Relaxed structures: IrPtGeSi

In IrPtGeSi, every Ir atom was replaced by Co, Ni or Ru. Each began in the structure of IrPtGeSi, and the atoms and the lattice relaxed within its symmetry.

CoPtGeSi (Pmn21), relaxed in r2SCAN (VASP):
{"group": "Pmn2_1", "cell": {"a": 3.493, "b": 5.336, "c": 6.011}, "sites": [["Co", "2a", 0, 0.755, 0.7993], ["Ge", "2a", 0, 0.4241, 0.0856], ["Pt", "2a", 0, 0.2446, 0.6956], ["Si", "2a", 0, 0.9389, 0.4196]]}

NiPtGeSi (Pmn21), relaxed in r2SCAN (VASP):
{"group": "Pmn2_1", "cell": {"a": 3.537, "b": 5.458, "c": 5.927}, "sites": [["Ge", "2a", 0, 0.4271, 0.0887], ["Ni", "2a", 0, 0.7565, 0.8071], ["Pt", "2a", 0, 0.2399, 0.6891], ["Si", "2a", 0, 0.9334, 0.4152]]}

RuPtGeSi (Pmn21), relaxed in r2SCAN (VASP):
{"group": "Pmn2_1", "cell": {"a": 3.251, "b": 5.662, "c": 6.44}, "sites": [["Ge", "2a", 0, 0.4343, 0.0615], ["Pt", "2a", 0, 0.2412, 0.7032], ["Ru", "2a", 0, 0.7555, 0.7981], ["Si", "2a", 0, 0.939, 0.4372]]}

RuPtGeSi (Pmn21), relaxed in PBEsol (GPAW):
{"group": "Pmn2_1", "cell": {"a": 3.222, "b": 5.65, "c": 6.436}, "sites": [["Ge", "2a", 0, 0.4343, 0.0609], ["Pt", "2a", 0, 0.2434, 0.7017], ["Ru", "2a", 0, 0.7566, 0.7992], ["Si", "2a", 0, 0.9397, 0.4382]]}

NiPtGeSi (Pmn21), held on the lattice of IrPtGeSi, relaxed in r2SCAN (VASP):
{"group": "Pmn2_1", "cell": {"a": 3.607, "b": 5.513, "c": 6.138}, "sites": [["Ge", "2a", 0, 0.4332, 0.0874], ["Ni", "2a", 0, 0.7508, 0.8046], ["Pt", "2a", 0, 0.2332, 0.6958], ["Si", "2a", 0, 0.9433, 0.4122]]}

NiPtGeSi (Pmn21), held on the lattice of IrPtGeSi, relaxed in PBEsol (GPAW):
{"group": "Pmn2_1", "cell": {"a": 3.601, "b": 5.489, "c": 6.107}, "sites": [["Ge", "2a", 0, 0.4299, 0.0892], ["Ni", "2a", 0, 0.7537, 0.808], ["Pt", "2a", 0, 0.2376, 0.6937], ["Si", "2a", 0, 0.945, 0.4091]]}
